Relaxed structures: Ga2AlSb3

The Al and Ga atoms of Ga2AlSb3 were arranged in different patterns on the sites that they share. All patterns used one cell of 12 atoms with 6 of these sites, and the atoms and the lattice relaxed.

Ga2AlSb3 (P3m1), P3m1 order with 17% unlike pairs, relaxed in PBE (VASP):
{"group": "P3m1", "cell": {"a": 4.383, "c": 21.676}, "sites": [["Al", "1a", 0, 0, 0.8335], ["Al", "1c", "2/3", "1/3", 0.6664], ["Ga", "1a", 0, 0, 0.1667], ["Ga", "1a", 0, 0, 0.4994], ["Ga", "1c", "2/3", "1/3", 0.0001], ["Ga", "1c", "2/3", "1/3", 0.3331], ["Sb", "1a", 0, 0, 0.042], ["Sb", "1a", 0, 0, 0.3749], ["Sb", "1a", 0, 0, 0.7086], ["Sb", "1c", "2/3", "1/3", 0.2085], ["Sb", "1c", "2/3", "1/3", 0.5415], ["Sb", "1c", "2/3", "1/3", 0.8755]]}

Ga2AlSb3 (P3m1), P3m1 order with 33% unlike pairs, relaxed in PBE (VASP):
{"group": "P3m1", "cell": {"a": 4.386, "c": 21.683}, "sites": [["Al", "1a", 0, 0, 0.5003], ["Al", "1a", 0, 0, 0.8337], ["Ga", "1a", 0, 0, 0.1667], ["Ga", "1c", "2/3", "1/3", 0.0003], ["Ga", "1c", "2/3", "1/3", 0.3333], ["Ga", "1c", "2/3", "1/3", 0.6667], ["Sb", "1a", 0, 0, 0.0422], ["Sb", "1a", 0, 0, 0.3754], ["Sb", "1a", 0, 0, 0.7088], ["Sb", "1c", "2/3", "1/3", 0.2088], ["Sb", "1c", "2/3", "1/3", 0.5422], ["Sb", "1c", "2/3", "1/3", 0.8757]]}

Ga2AlSb3 (P63mc), relaxed in PBE (VASP):
{"group": "P6_3mc", "cell": {"a": 4.384, "c": 21.68}, "sites": [["Al", "2b", "1/3", "2/3", 0.3337], ["Ga", "2b", "1/3", "2/3", 0.0002], ["Ga", "2b", "1/3", "2/3", 0.6666], ["Sb", "2b", "1/3", "2/3", 0.2087], ["Sb", "2b", "1/3", "2/3", 0.5421], ["Sb", "2b", "1/3", "2/3", 0.8756]]}
